Relaxed structures: GaBPAs

In GaBPAs, every Ga atom was replaced by In or Sb. Each began in the structure of GaBPAs, and the atoms and the lattice relaxed within its symmetry.

GaBPAs (R3m), relaxed in BEEF-vdW (VASP):
{"group": "R3m", "cell": {"a": 3.638, "c": 18.323}, "sites": [["As", "3a", 0, 0, 0.1132], ["B", "3a", 0, 0, 0.9992], ["Ga", "3a", 0, 0, 0.5043], ["P", "3a", 0, 0, 0.6333]]}

GaBPAs (R3m), relaxed in r2SCAN+D3(BJ) (VASP):
{"group": "R3m", "cell": {"a": 3.586, "c": 18.039}, "sites": [["As", "3a", 0, 0, 0.8864], ["B", "3a", 0, 0, 0.0008], ["Ga", "3a", 0, 0, 0.4958], ["P", "3a", 0, 0, 0.367]]}

GaBPAs (R3m), relaxed in WC (SIESTA):
{"group": "R3m", "cell": {"a": 3.606, "c": 18.224}, "sites": [["As", "3a", 0, 0, 0.113], ["B", "3a", 0, 0, 0.9987], ["Ga", "3a", 0, 0, 0.5049], ["P", "3a", 0, 0, 0.6335]]}

InBPAs (R3m), unstable to distortion according to a learned potential, relaxed in BEEF-vdW (VASP):
{"group": "R3m", "cell": {"a": 3.161, "c": 26.713}, "sites": [["As", "3a", 0, 0, 0.9244], ["B", "3a", 0, 0, 0.0031], ["In", "3a", 0, 0, 0.462], ["P", "3a", 0, 0, 0.3605]]}

InBPAs (R3m), unstable to distortion according to a learned potential, relaxed in r2SCAN+D3(BJ) (VASP):
{"group": "R3m", "cell": {"a": 3.107, "c": 25.955}, "sites": [["As", "3a", 0, 0, 0.0772], ["B", "3a", 0, 0, 0.9973], ["In", "3a", 0, 0, 0.5367], ["P", "3a", 0, 0, 0.6389]]}

InBPAs (R3m), unstable to distortion according to a learned potential, relaxed in WC (SIESTA):
{"group": "R3m", "cell": {"a": 3.147, "c": 25.346}, "sites": [["As", "3a", 0, 0, 0.0809], ["B", "3a", 0, 0, 0.9976], ["In", "3a", 0, 0, 0.5326], ["P", "3a", 0, 0, 0.6389]]}

SbBPAs (R3m), unstable to distortion according to a learned potential, relaxed in BEEF-vdW (VASP):
{"group": "R3m", "cell": {"a": 3.205, "c": 26.088}, "sites": [["As", "3a", 0, 0, 0.0767], ["B", "3a", 0, 0, 0.996], ["P", "3a", 0, 0, 0.6388], ["Sb", "3a", 0, 0, 0.5385]]}

SbBPAs (R3m), unstable to distortion according to a learned potential, relaxed in r2SCAN+D3(BJ) (VASP):
{"group": "R3m", "cell": {"a": 3.164, "c": 25.456}, "sites": [["As", "3a", 0, 0, 0.078], ["B", "3a", 0, 0, 0.9964], ["P", "3a", 0, 0, 0.6385], ["Sb", "3a", 0, 0, 0.537]]}

SbBPAs (R3m), unstable to distortion according to a learned potential, relaxed in WC (SIESTA):
{"group": "R3m", "cell": {"a": 3.191, "c": 25.351}, "sites": [["As", "3a", 0, 0, 0.9201], ["B", "3a", 0, 0, 0.0033], ["P", "3a", 0, 0, 0.3617], ["Sb", "3a", 0, 0, 0.4649]]}

InBPAs (R3m), held on the lattice of GaBPAs, relaxed in BEEF-vdW (VASP):
{"group": "R3m", "cell": {"a": 3.638, "c": 18.324}, "sites": [["As", "3a", 0, 0, 0.1055], ["B", "3a", 0, 0, 0.9973], ["In", "3a", 0, 0, 0.5082], ["P", "3a", 0, 0, 0.639]]}

InBPAs (R3m), held on the lattice of GaBPAs, relaxed in r2SCAN+D3(BJ) (VASP):
{"group": "R3m", "cell": {"a": 3.586, "c": 18.038}, "sites": [["As", "3a", 0, 0, 0.1059], ["B", "3a", 0, 0, 0.9975], ["In", "3a", 0, 0, 0.508], ["P", "3a", 0, 0, 0.6386]]}

InBPAs (R3m), held on the lattice of GaBPAs, relaxed in WC (SIESTA):
{"group": "R3m", "cell": {"a": 3.605, "c": 18.227}, "sites": [["As", "3a", 0, 0, 0.1052], ["B", "3a", 0, 0, 0.9965], ["In", "3a", 0, 0, 0.5088], ["P", "3a", 0, 0, 0.6395]]}
